Relaxed structures: Sc3SbTe2

In Sc3SbTe2, every Sc atom was replaced by Al, In or La. Each began in the structure of Sc3SbTe2, and the atoms and the lattice relaxed within its symmetry.

Sc3SbTe2 (Immm), relaxed in PBEsol:
{"group": "Immm", "cell": {"a": 4.107, "b": 5.798, "c": 12.331}, "sites": [["Sb", "2d", 0, 0.5, 0], ["Sc", "2a", 0, 0, 0], ["Sc", "4i", 0, 0, 0.3401], ["Te", "4j", 0, 0.5, 0.3312]]}

Sc3SbTe2 (Immm), relaxed in HISS+SOC:
{"group": "Immm", "cell": {"a": 4.145, "b": 5.834, "c": 12.469}, "sites": [["Sb", "2d", 0, 0.5, 0], ["Sc", "2a", 0, 0, 0], ["Sc", "4i", 0, 0, 0.3434], ["Te", "4j", 0, 0.5, 0.3302]]}

Sc3SbTe2 (Immm), relaxed in HSE06:
{"group": "Immm", "cell": {"a": 4.146, "b": 5.841, "c": 12.468}, "sites": [["Sb", "2d", 0, 0.5, 0], ["Sc", "2a", 0, 0, 0], ["Sc", "4i", 0, 0, 0.3425], ["Te", "4j", 0, 0.5, 0.3304]]}

Al3SbTe2 (Immm), relaxed in PBEsol:
{"group": "Immm", "cell": {"a": 4.082, "b": 5.73, "c": 12.18}, "sites": [["Al", "2a", 0, 0, 0], ["Al", "4i", 0, 0, 0.3407], ["Sb", "2d", 0, 0.5, 0], ["Te", "4j", 0, 0.5, 0.33]]}

La3SbTe2 (Immm), relaxed in PBEsol:
{"group": "Immm", "cell": {"a": 4.54, "b": 6.409, "c": 13.595}, "sites": [["La", "2a", 0, 0, 0], ["La", "4i", 0, 0, 0.3368], ["Sb", "2d", 0, 0.5, 0], ["Te", "4j", 0, 0.5, 0.3324]]}

La3SbTe2 (Immm), relaxed in HISS+SOC:
{"group": "Immm", "cell": {"a": 4.589, "b": 6.478, "c": 13.79}, "sites": [["La", "2a", 0, 0, 0], ["La", "4i", 0, 0, 0.3391], ["Sb", "2d", 0, 0.5, 0], ["Te", "4j", 0, 0.5, 0.3318]]}

La3SbTe2 (Immm), relaxed in HSE06:
{"group": "Immm", "cell": {"a": 4.585, "b": 6.472, "c": 13.772}, "sites": [["La", "2a", 0, 0, 0], ["La", "4i", 0, 0, 0.3387], ["Sb", "2d", 0, 0.5, 0], ["Te", "4j", 0, 0.5, 0.3319]]}

In3SbTe2 (Immm), held on the lattice of Sc3SbTe2, relaxed in r2SCAN:
{"group": "Immm", "cell": {"a": 4.166, "b": 5.873, "c": 12.521}, "sites": [["In", "2a", 0, 0, 0], ["In", "4i", 0, 0, 0.3402], ["Sb", "2d", 0, 0.5, 0], ["Te", "4j", 0, 0.5, 0.3292]]}

In3SbTe2 (Immm), held on the lattice of Sc3SbTe2, relaxed in PBEsol:
{"group": "Immm", "cell": {"a": 4.107, "b": 5.798, "c": 12.331}, "sites": [["In", "2a", 0, 0, 0], ["In", "4i", 0, 0, 0.3395], ["Sb", "2d", 0, 0.5, 0], ["Te", "4j", 0, 0.5, 0.3296]]}
